Relaxed structures: NbS2

A uniaxial stress strained NbS2 along [11-20]. Positive strain is tensile. The atoms and the rest of the lattice relaxed, so that the only stress is the imposed one.

NbS2 (P63/mmc), relaxed in optB88-vdW (SIESTA):
{"group": "P6_3/mmc", "cell": {"a": 3.354, "c": 11.957}, "sites": [["Nb", "2b", 0, 0, 0.25], ["S", "4f", "1/3", "2/3", 0.1183]]}

NbS2 (P63/mmc), -2% uniaxial strain along [11-20], relaxed in r2SCAN+D3(BJ) (VASP):
{"group": "Cmcm", "cell": {"a": 3.264, "b": 5.809, "c": 11.963}, "sites": [["Nb", "4c", 0, 0.0063, 0.25], ["S", "8f", 0, 0.3372, 0.1198]]}

NbS2 (P63/mmc), -2% uniaxial strain along [11-20], relaxed in rev-vdW-DF2 (VASP):
{"group": "Cmcm", "cell": {"a": 3.257, "b": 5.794, "c": 11.824}, "sites": [["Nb", "4c", 0, 0.0065, 0.25], ["S", "8f", 0, 0.3375, 0.1169]]}

NbS2 (P63/mmc), -2% uniaxial strain along [11-20], relaxed in optB88-vdW (SIESTA):
{"group": "Cmcm", "cell": {"a": 3.287, "b": 5.849, "c": 12.009}, "sites": [["Nb", "4c", 0, 0.0056, 0.25], ["S", "8f", 0, 0.3365, 0.1183]]}

NbS2 (P63/mmc), -1% uniaxial strain along [11-20], relaxed in r2SCAN+D3(BJ) (VASP):
{"group": "Cmcm", "cell": {"a": 3.297, "b": 5.789, "c": 11.947}, "sites": [["Nb", "4c", 0, 0.0031, 0.25], ["S", "8f", 0, 0.3352, 0.12]]}

NbS2 (P63/mmc), -1% uniaxial strain along [11-20], relaxed in rev-vdW-DF2 (VASP):
{"group": "Cmcm", "cell": {"a": 3.291, "b": 5.776, "c": 11.804}, "sites": [["Nb", "4c", 0, 0.0032, 0.25], ["S", "8f", 0, 0.3353, 0.117]]}

NbS2 (P63/mmc), -1% uniaxial strain along [11-20], relaxed in optB88-vdW (SIESTA):
{"group": "Cmcm", "cell": {"a": 3.32, "b": 5.829, "c": 11.986}, "sites": [["Nb", "4c", 0, 0.0026, 0.25], ["S", "8f", 0, 0.3347, 0.1183]]}

NbS2 (P63/mmc), +1% uniaxial strain along [11-20], relaxed in r2SCAN+D3(BJ) (VASP):
{"group": "Cmcm", "cell": {"a": 3.364, "b": 5.748, "c": 11.916}, "sites": [["Nb", "4c", 0, 0.0033, 0.25], ["S", "8f", 0, 0.3312, 0.6202]]}

NbS2 (P63/mmc), +1% uniaxial strain along [11-20], relaxed in rev-vdW-DF2 (VASP):
{"group": "Cmcm", "cell": {"a": 3.357, "b": 5.738, "c": 11.773}, "sites": [["Nb", "4c", 0, 0.0029, 0.25], ["S", "8f", 0, 0.3316, 0.6173]]}

NbS2 (P63/mmc), +1% uniaxial strain along [11-20], relaxed in optB88-vdW (SIESTA):
{"group": "Cmcm", "cell": {"a": 3.388, "b": 5.789, "c": 11.938}, "sites": [["Nb", "4c", 0, 0.0036, 0.25], ["S", "8f", 0, 0.3311, 0.6184]]}

NbS2 (P63/mmc), +2% uniaxial strain along [11-20], relaxed in r2SCAN+D3(BJ) (VASP):
{"group": "Cmcm", "cell": {"a": 3.397, "b": 5.727, "c": 11.904}, "sites": [["Nb", "4c", 0, 0.006, 0.25], ["S", "8f", 0, 0.3299, 0.6204]]}

NbS2 (P63/mmc), +2% uniaxial strain along [11-20], relaxed in rev-vdW-DF2 (VASP):
{"group": "Cmcm", "cell": {"a": 3.39, "b": 5.718, "c": 11.758}, "sites": [["Nb", "4c", 0, 0.006, 0.25], ["S", "8f", 0, 0.3296, 0.6175]]}

NbS2 (P63/mmc), +2% uniaxial strain along [11-20], relaxed in optB88-vdW (SIESTA):
{"group": "Cmcm", "cell": {"a": 3.421, "b": 5.766, "c": 11.922}, "sites": [["Nb", "4c", 0, 0.0074, 0.25], ["S", "8f", 0, 0.3286, 0.6186]]}

NbS2 (P63/mmc), +2% uniaxial strain along [11-20], other dimensions held, relaxed in r2SCAN+D3(BJ) (VASP):
{"group": "Cmcm", "cell": {"a": 3.397, "b": 5.769, "c": 11.931}, "sites": [["Nb", "4c", 0, 0.0043, 0.25], ["S", "8f", 0, 0.3309, 0.6209]]}

NbS2 (P63/mmc), +2% uniaxial strain along [11-20], other dimensions held, relaxed in rev-vdW-DF2 (VASP):
{"group": "Cmcm", "cell": {"a": 3.39, "b": 5.757, "c": 11.787}, "sites": [["Nb", "4c", 0, 0.0042, 0.25], ["S", "8f", 0, 0.3308, 0.6181]]}

NbS2 (P63/mmc), +2% uniaxial strain along [11-20], other dimensions held, relaxed in optB88-vdW (SIESTA):
{"group": "Cmcm", "cell": {"a": 3.421, "b": 5.809, "c": 11.959}, "sites": [["Nb", "4c", 0, 0.0049, 0.25], ["S", "8f", 0, 0.3303, 0.6192]]}
